Relaxed structures: CaRu2Zn2B

One point defect at a time was put into CaRu2Zn2B: B vacancy; Ru vacancy. The perfect cell has 24 atoms. Its lattice was held, and the atoms relaxed.

CaRu2Zn2B (P4/mmm), relaxed in PBEsol:
{"group": "P4/mmm", "cell": {"a": 4.16, "c": 5.374}, "sites": [["B", "1b", 0, 0, 0.5], ["Ca", "1a", 0, 0, 0], ["Ru", "2e", 0, 0.5, 0.5], ["Zn", "2h", 0.5, 0.5, 0.2306]]}

CaRu2Zn2B (P4/mmm), relaxed in r2SCAN+SOC:
{"group": "P4/mmm", "cell": {"a": 4.188, "c": 5.395}, "sites": [["B", "1b", 0, 0, 0.5], ["Ca", "1a", 0, 0, 0], ["Ru", "2e", 0, 0.5, 0.5], ["Zn", "2h", 0.5, 0.5, 0.2331]]}

A neutral B vacancy in CaRu2Zn2B (P4/mmm), 24-atom cell, relaxed in r2SCAN:
{"group": "I4/mmm", "cell": {"a": 8.377, "c": 10.787}, "sites": [["B", "2a", 0, 0, 0], ["B", "4c", 0, 0.5, 0], ["Ca", "4d", 0, 0.5, 0.25], ["Ca", "4e", 0, 0, 0.2585], ["Ru", "8i", 0, 0.2465, 0], ["Ru", "8j", 0, 0.2563, 0.5], ["Zn", "16m", 0.2491, 0.2491, 0.3656]]}

A neutral B vacancy in CaRu2Zn2B (P4/mmm), 24-atom cell, relaxed in PBEsol:
{"group": "I4/mmm", "cell": {"a": 8.32, "c": 10.748}, "sites": [["B", "2a", 0, 0, 0], ["B", "4c", 0, 0.5, 0], ["Ca", "4d", 0, 0.5, 0.25], ["Ca", "4e", 0, 0, 0.2574], ["Ru", "8i", 0, 0.2474, 0], ["Ru", "8j", 0, 0.2529, 0.5], ["Zn", "16m", 0.2492, 0.2492, 0.3644]]}

A neutral B vacancy in CaRu2Zn2B (P4/mmm), 24-atom cell, relaxed in r2SCAN+SOC:
{"group": "I4/mmm", "cell": {"a": 8.376, "c": 10.79}, "sites": [["B", "2a", 0, 0, 0], ["B", "4c", 0, 0.5, 0], ["Ca", "4d", 0, 0.5, 0.25], ["Ca", "4e", 0, 0, 0.2584], ["Ru", "8i", 0, 0.2466, 0], ["Ru", "8j", 0, 0.2561, 0.5], ["Zn", "16m", 0.249, 0.249, 0.3655]]}

A neutral Ru vacancy in CaRu2Zn2B (P4/mmm), 24-atom cell, relaxed in r2SCAN:
{"group": "Immm", "cell": {"a": 8.377, "b": 8.377, "c": 10.787}, "sites": [["B", "4e", 0.2481, 0.5, 0.5], ["B", "4f", 0.2493, 0, 0.5], ["Ca", "8m", 0.2405, 0.5, 0.2513], ["Ru", "2a", 0, 0, 0], ["Ru", "2b", 0, 0.5, 0.5], ["Ru", "2d", 0, 0.5, 0], ["Ru", "8n", 0.2495, 0.2538, 0], ["Zn", "8l", 0, 0.235, 0.3736], ["Zn", "8l", 0, 0.247, 0.1361]]}

A neutral Ru vacancy in CaRu2Zn2B (P4/mmm), 24-atom cell, relaxed in PBEsol:
{"group": "Immm", "cell": {"a": 8.32, "b": 8.32, "c": 10.748}, "sites": [["B", "4e", 0.2486, 0.5, 0.5], ["B", "4f", 0.2466, 0, 0.5], ["Ca", "8m", 0.2381, 0.5, 0.2522], ["Ru", "2a", 0, 0, 0], ["Ru", "2b", 0, 0.5, 0.5], ["Ru", "2d", 0, 0.5, 0], ["Ru", "8n", 0.2473, 0.2527, 0], ["Zn", "8l", 0, 0.2293, 0.3749], ["Zn", "8l", 0, 0.2467, 0.1389]]}

A neutral Ru vacancy in CaRu2Zn2B (P4/mmm), 24-atom cell, relaxed in r2SCAN+SOC:
{"group": "Immm", "cell": {"a": 8.376, "b": 8.376, "c": 10.79}, "sites": [["B", "4e", 0.2481, 0.5, 0.5], ["B", "4f", 0.2494, 0, 0.5], ["Ca", "8m", 0.2405, 0.5, 0.2513], ["Ru", "2a", 0, 0, 0], ["Ru", "2b", 0, 0.5, 0.5], ["Ru", "2d", 0, 0.5, 0], ["Ru", "8n", 0.2495, 0.2537, 0], ["Zn", "8l", 0, 0.2349, 0.3736], ["Zn", "8l", 0, 0.247, 0.1361]]}
